Relaxed structures: Ge2Si5C

In Ge2Si5C, every Si atom was replaced by Sn or Pb. Each began in the structure of Ge2Si5C, and the atoms and the lattice relaxed within its symmetry.

Ge2Si5C (Pmm2), relaxed in SOGGA (VASP):
{"group": "Pmm2", "cell": {"a": 3.682, "b": 7.393, "c": 5.205}, "sites": [["C", "1c", 0.5, 0, 0.9842], ["Ge", "1a", 0, 0, 0.1882], ["Ge", "1b", 0, 0.5, 0.2758], ["Si", "1d", 0.5, 0.5, 0.9925], ["Si", "2g", 0, 0.229, 0.5051], ["Si", "2h", 0.5, 0.2127, 0.7745]]}

Ge2Si5C (Pmm2), relaxed in r2SCAN (our DFT code):
{"group": "Pmm2", "cell": {"a": 3.711, "b": 7.428, "c": 5.228}, "sites": [["C", "1c", 0.5, 0, 0.9808], ["Ge", "1a", 0, 0, 0.1935], ["Ge", "1b", 0, 0.5, 0.2728], ["Si", "1d", 0.5, 0.5, 0.9956], ["Si", "2g", 0, 0.2316, 0.5058], ["Si", "2h", 0.5, 0.2139, 0.7728]]}

Ge2Si5C (Pmm2), relaxed in HSE06 (our DFT code):
{"group": "Pmm2", "cell": {"a": 3.702, "b": 7.419, "c": 5.229}, "sites": [["C", "1c", 0.5, 0, 0.9817], ["Ge", "1a", 0, 0, 0.1918], ["Ge", "1b", 0, 0.5, 0.2733], ["Si", "1d", 0.5, 0.5, 0.9952], ["Si", "2g", 0, 0.2308, 0.5059], ["Si", "2h", 0.5, 0.2134, 0.7731]]}

Ge2Si5C (Pmm2), relaxed in HISS (our DFT code):
{"group": "Pmm2", "cell": {"a": 3.683, "b": 7.386, "c": 5.207}, "sites": [["C", "1c", 0.5, 0, 0.982], ["Ge", "1a", 0, 0, 0.192], ["Ge", "1b", 0, 0.5, 0.2733], ["Si", "1d", 0.5, 0.5, 0.9961], ["Si", "2g", 0, 0.2311, 0.5052], ["Si", "2h", 0.5, 0.2135, 0.7731]]}

Ge2Si5C (Pmm2), relaxed in LDA (CP2K):
{"group": "Pmm2", "cell": {"a": 3.662, "b": 7.343, "c": 5.17}, "sites": [["C", "1c", 0.5, 0, 0.9824], ["Ge", "1a", 0, 0, 0.1918], ["Ge", "1b", 0, 0.5, 0.2741], ["Si", "1d", 0.5, 0.5, 0.9947], ["Si", "2g", 0, 0.2303, 0.5051], ["Si", "2h", 0.5, 0.2134, 0.7734]]}

Ge2Sn5C (Pmm2), unstable to distortion according to a learned potential, relaxed in PBEsol (our DFT code):
{"group": "Pmm2", "cell": {"a": 4.074, "b": 8.492, "c": 6.06}, "sites": [["C", "1c", 0.5, 0, 0.0092], ["Ge", "1a", 0, 0, 0.1514], ["Ge", "1b", 0, 0.5, 0.2955], ["Sn", "1d", 0.5, 0.5, 0.0218], ["Sn", "2g", 0, 0.2185, 0.4702], ["Sn", "2h", 0.5, 0.2077, 0.7909]]}

Ge2Sn5C (Pmm2), unstable to distortion according to a learned potential, relaxed in SOGGA (VASP):
{"group": "Pmm2", "cell": {"a": 4.045, "b": 8.456, "c": 6.03}, "sites": [["C", "1c", 0.5, 0, 0.0103], ["Ge", "1a", 0, 0, 0.1483], ["Ge", "1b", 0, 0.5, 0.2981], ["Sn", "1d", 0.5, 0.5, 0.0222], ["Sn", "2g", 0, 0.2171, 0.4689], ["Sn", "2h", 0.5, 0.2076, 0.7916]]}

Ge2Sn5C (Pmm2), unstable to distortion according to a learned potential, relaxed in r2SCAN (our DFT code):
{"group": "Pmm2", "cell": {"a": 4.132, "b": 8.517, "c": 6.059}, "sites": [["C", "1c", 0.5, 0, 0.0075], ["Ge", "1a", 0, 0, 0.1606], ["Ge", "1b", 0, 0.5, 0.2888], ["Sn", "1d", 0.5, 0.5, 0.0203], ["Sn", "2g", 0, 0.2221, 0.4731], ["Sn", "2h", 0.5, 0.2078, 0.7883]]}

Ge2Sn5C (Pmm2), unstable to distortion according to a learned potential, relaxed in HSE06 (our DFT code):
{"group": "Pmm2", "cell": {"a": 4.118, "b": 8.499, "c": 6.048}, "sites": [["C", "1c", 0.5, 0, 0.0056], ["Ge", "1a", 0, 0, 0.1648], ["Ge", "1b", 0, 0.5, 0.2873], ["Sn", "1d", 0.5, 0.5, 0.0185], ["Sn", "2g", 0, 0.2233, 0.4749], ["Sn", "2h", 0.5, 0.2077, 0.787]]}

Ge2Sn5C (Pmm2), unstable to distortion according to a learned potential, relaxed in LDA (CP2K):
{"group": "Pmm2", "cell": {"a": 4.053, "b": 8.348, "c": 5.915}, "sites": [["C", "1c", 0.5, 0, 0.0051], ["Ge", "1a", 0, 0, 0.1627], ["Ge", "1b", 0, 0.5, 0.2887], ["Sn", "1d", 0.5, 0.5, 0.019], ["Sn", "2g", 0, 0.2223, 0.4757], ["Sn", "2h", 0.5, 0.2088, 0.7865]]}

Ge2Pb5C (Pmm2), unstable to distortion according to a learned potential, relaxed in SOGGA (VASP):
{"group": "Pmm2", "cell": {"a": 3.28, "b": 10.454, "c": 5.919}, "sites": [["C", "1c", 0.5, 0, 0.9811], ["Ge", "1a", 0, 0, 0.1609], ["Ge", "1b", 0, 0.5, 0.5736], ["Pb", "1d", 0.5, 0.5, 0.0197], ["Pb", "2g", 0, 0.2581, 0.3292], ["Pb", "2h", 0.5, 0.2027, 0.8032]]}

Ge2Pb5C (Pmm2), unstable to distortion according to a learned potential, relaxed in r2SCAN (our DFT code):
{"group": "Pmm2", "cell": {"a": 3.307, "b": 10.503, "c": 6.366}, "sites": [["C", "1c", 0.5, 0, 0.9632], ["Ge", "1a", 0, 0, 0.1276], ["Ge", "1b", 0, 0.5, 0.4763], ["Pb", "1d", 0.5, 0.5, 0.0816], ["Pb", "2g", 0, 0.2327, 0.3621], ["Pb", "2h", 0.5, 0.2087, 0.8135]]}

Ge2Pb5C (Pmm2), unstable to distortion according to a learned potential, relaxed in HSE06 (our DFT code) (doubtful: it relaxed to a cell whose proportions differ from the given one's by over 8%):
{"group": "Pmm2", "cell": {"a": 3.255, "b": 10.253, "c": 6.606}, "sites": [["C", "1c", 0.5, 0, 0.9484], ["Ge", "1a", 0, 0, 0.1091], ["Ge", "1b", 0, 0.5, 0.5088], ["Pb", "1d", 0.5, 0.5, 0.1051], ["Pb", "2g", 0, 0.2305, 0.3593], ["Pb", "2h", 0.5, 0.2117, 0.8049]]}

Ge2Pb5C (Pmm2), unstable to distortion according to a learned potential, relaxed in HISS (our DFT code) (doubtful: it relaxed to a cell whose proportions differ from the given one's by over 8%):
{"group": "Pmm2", "cell": {"a": 3.235, "b": 10.086, "c": 6.673}, "sites": [["C", "1c", 0.5, 0, 0.9512], ["Ge", "1a", 0, 0, 0.1085], ["Ge", "1b", 0, 0.5, 0.5031], ["Pb", "1d", 0.5, 0.5, 0.105], ["Pb", "2g", 0, 0.227, 0.3632], ["Pb", "2h", 0.5, 0.2112, 0.8029]]}

Ge2Pb5C (Pmm2), unstable to distortion according to a learned potential, relaxed in LDA (CP2K):
{"group": "Pmm2", "cell": {"a": 3.234, "b": 10.277, "c": 6.033}, "sites": [["C", "1c", 0.5, 0, 0.9674], ["Ge", "1a", 0, 0, 0.1402], ["Ge", "1b", 0, 0.5, 0.4997], ["Pb", "1d", 0.5, 0.5, 0.0619], ["Pb", "2g", 0, 0.2382, 0.3543], ["Pb", "2h", 0.5, 0.208, 0.8111]]}
